Magnetic moments of Li5Rh6Ni2C4 (Cmmm)

The starting structure is that of Rh8Zn5B4 (Cmmm), with the Rh on one of its sites replaced by Ni, Zn replaced by Li, and B replaced by C.

VASP relaxed the atoms and the lattice in PBE, with PBE PAW potentials (Li_sv, C, Ni_pv, Rh_pv), a 520 eV cutoff, Gaussian smearing of 0.1 eV and 4×4×10 k-points along the computed cell's own vectors. The spins are collinear and spin–orbit coupling is left out, so no moment has an orbital part. An atom's moment is the part within a sphere round it, so the atoms' moments needn't add up to the cell's.

Computing times, on virtual CPUs of a shared server
Method | k-points | Work | Runs | Total CPU time
PBE (VASP) | 4×4×10 | 1 cell of 17 atoms, relaxed | 3 | 85 min
A total includes any relaxation, mostly from another method's geometry, and further runs for band edges, spin states, other properties or references, whose cells and meshes can differ.

The PBE formation energy is against the pure elements, each relaxed by the same method, and has no fitted corrections. In a test on known compounds, such values lay typically 0.05 eV per atom from measured enthalpies, and over 0.18 in one case of ten. It doesn't show whether the crystal is stable against other compounds.

The crystal is orthorhombic, Cmmm (No. 65), with a = 7.976 Å, b = 16.694 Å, c = 2.807 Å. These and the sites are of the conventional cell, and the computed one has 17 atoms.

Element | Site | Position | Spin moment in PBE (μB)
Li | 4j | 0, 0.1959, 1/2 | 0.00
Li | 4h | 0.3582, 0, 1/2 | 0.00
Li | 2d | 0, 0, 1/2 | 0.00
C | 8q | 0.3111, 0.1531, 1/2 | 0.00
Ni | 4i | 0, 0.3568, 0 | 0.00
Rh | 8p | 0.1826, 0.0918, 0 | 0.00
Rh | 4e | 1/4, 1/4, 0 | 0.00

Net spin moment of the 17-atom cell: PBE gives 0.00 μB
Formation energy: PBE gives 0.014 eV/atom
Volume: PBE gives 10.99 Å³ per atom

In PBE the state given has no atom with a moment of 0.1 μB or more, and no gap or one of under 0.1 eV. Its spins started with sizes of 1.5 μB on Ni. The crystal was first relaxed from a start with parallel spins, and one other pattern of signs was then tried at that geometry. That ended with much the same moments as the first. An order that wasn't tried may lie lower. The relaxation kept the symmetry of the atoms and their starting spins. Any distortions of under 0.02 Å were then averaged out.